Sr2Ni2SnSi3 (Cm)

Sr2Ni2SnSi3 was modelled from SrNiSi2 (Cmcm) by replacing 25% of the Si by Sn in an ordered pattern.

How was it computed?
The geometry is from PBEsol (420 eV cutoff) under symmetry constraints. Values from the hybrid HSE06 and the machine-learned potential SevenNet-0 follow a separate relaxation.

Computing times, on virtual CPUs of a shared AMD EPYC server
Method | k-points | One run
PBEsol | 6×6×4 | 2.3 min on 1 CPU
r2SCAN | 6×6×4 | 2.4 min on 1 CPU
HSE06 | 6×6×4 | 2.5 min on 8 CPUs
SevenNet-0 | n/a | under 1 s on 1 CPU
One run is the wall time to compute the 16-atom cell from scratch, at fixed geometry with those k-points, plus any analysis of its bands, orbitals and charges, which differs between methods.

The properties listed below are for a state with no moment on Ni. HSE06 tends to make a metal's bands too wide and its moments too large, so a GGA is often nearer to measurement. The density of states is a broadened average over interpolated bands, and can be 20% or more from the value at the Fermi level itself.

What does the calculation predict?
Method | Formation energy (eV/atom) | Volume per atom (Å³) | Bulk modulus (GPa) | Density of states within 0.4 eV of E_F (states/eV per atom)
PBEsol | −0.538 | 19.22 | n/a | 0.45
HSE06 | −0.467 | 19.63 | n/a | 0.32
SevenNet-0 | −0.517 | 20.07 | 71 | n/a

It has no band gap in PBEsol, and the states at the Fermi level are mainly Si p and Ni d. It has none in HSE06 either.

What is known of its stability?
At 0 K, r2SCAN in a DFT program finds no imaginary vibration at the zone centre. Its PBEsol energy of mixing from SrNiSi2 and SrNiSn2 in the Cmcm structure is +27 meV/atom.

Where are the atoms?
data_Sr2Ni2SnSi3
_symmetry_space_group_name_H-M 'Cm'
_symmetry_Int_Tables_number 8
_cell_length_a 8.708
_cell_length_b 8.305
_cell_length_c 8.776
_cell_angle_alpha 90
_cell_angle_beta 104.3
_cell_angle_gamma 90
loop_
_atom_site_label
_atom_site_fract_x
_atom_site_fract_y
_atom_site_fract_z
Sn1 0.3429 0 0.9085
Si1 0.8576 0 0.9242
Si2 0.3983 0.2636 0.0917
Sn2 0.9955 0 0.5005
Si3 0.5256 0 0.5024
Si4 0.2431 0.2629 0.5012
Ni1 0.3004 0 0.6042
Ni2 0.7819 0 0.6535
Ni3 0.46 0.234 0.3617
Sr1 0.1845 0 0.2188
Sr2 0.6724 0 0.207
Sr3 0.0682 0.2554 0.7859